Computed properties of VSeTe (R3m)

This crystal was derived from MoSeTe (R3m; itself made from MoSe2 by substitution) by replacing Mo by V.

GPAW relaxed the cell in PBE+D3(BJ), with GPAW's PBE PAW data sets, plane waves to 550 eV, Gaussian smearing of 0.1 eV, D3(BJ) dispersion. That geometry also served for r2SCAN (VASP). A copy was also relaxed with optB88-vdW (VASP).

Computing times, on virtual CPUs of a shared server
Method | k-points | One run
PBE+D3(BJ) (GPAW) | 12×12×12 | 2.3 min on 8 CPUs
optB88-vdW (VASP) | 12×12×12 | not given
r2SCAN (VASP) | 12×12×12 | not given
One run is the wall time to compute the 3-atom cell from scratch, at fixed geometry with those k-points, plus any analysis of its bands, orbitals and charges, which differs between methods.

The density of states is a broadened average over interpolated bands, and can be 20% or more from the value at the Fermi level itself. The Fermi velocity is from interpolated bands, which at times puts it 10 to 20% too low. The spins were started parallel, and another order may lie lower.

data_VSeTe
_symmetry_space_group_name_H-M 'R3m'
_symmetry_Int_Tables_number 160
_cell_length_a 3.42
_cell_length_b 3.42
_cell_length_c 19.08
_cell_angle_alpha 90
_cell_angle_beta 90
_cell_angle_gamma 120
loop_
_atom_site_label
_atom_site_fract_x
_atom_site_fract_y
_atom_site_fract_z
Se1 0 0 0.2493
V1 0 0 0.6609
Te1 0 0 0.4234

Formation energy (eV/atom): PBE+D3(BJ) gives −0.493, optB88-vdW gives −0.504
Spin moment per atom (μB): PBE+D3(BJ) gives 0.27, r2SCAN gives 0.32, optB88-vdW gives 0.29
Volume per atom (Å³): PBE+D3(BJ) gives 21.47, optB88-vdW gives 23.30
Density of states at E_F (states/eV per atom): PBE+D3(BJ) gives 0.43, r2SCAN gives 0.18, optB88-vdW gives 0.38
Mean Fermi velocity (10⁵ m/s): PBE+D3(BJ) gives 2.3, r2SCAN gives 2.1, optB88-vdW gives 1.9

It has no band gap in PBE+D3(BJ), and the states at the Fermi level are mainly V d.